Relaxed structures: CsAgF3

In CsAgF3, a fraction x of the Ag atoms was replaced by Na. Every composition used one cell of 10 atoms with 2 of these sites, and the atoms and the lattice relaxed.

CsAgF3 (I4/mcm), relaxed in SCAN (VASP):
{"group": "I4/mcm", "cell": {"a": 6.31, "c": 8.689}, "sites": [["Ag", "4d", 0, 0.5, 0], ["Cs", "4a", 0, 0, 0.25], ["F", "4b", 0, 0.5, 0.25], ["F", "8h", 0.2343, 0.2657, 0]]}

Cs2NaAgF6 (I4/mmm), relaxed in SCAN (VASP):
{"group": "I4/mmm", "cell": {"a": 6.06, "c": 9.441}, "sites": [["Ag", "2b", 0, 0, 0.5], ["Cs", "4d", 0, 0.5, 0.25], ["F", "4e", 0, 0, 0.2338], ["F", "8h", 0.2267, 0.2267, 0.5], ["Na", "2a", 0, 0, 0]]}

CsNaF3 (Pm-3m), unstable to distortion according to a learned potential, relaxed in SCAN (VASP):
{"group": "Pm-3m", "cell": {"a": 4.416}, "sites": [["Cs", "1b", 0.5, 0.5, 0.5], ["F", "3d", 0, 0, 0.5], ["Na", "1a", 0, 0, 0]]}
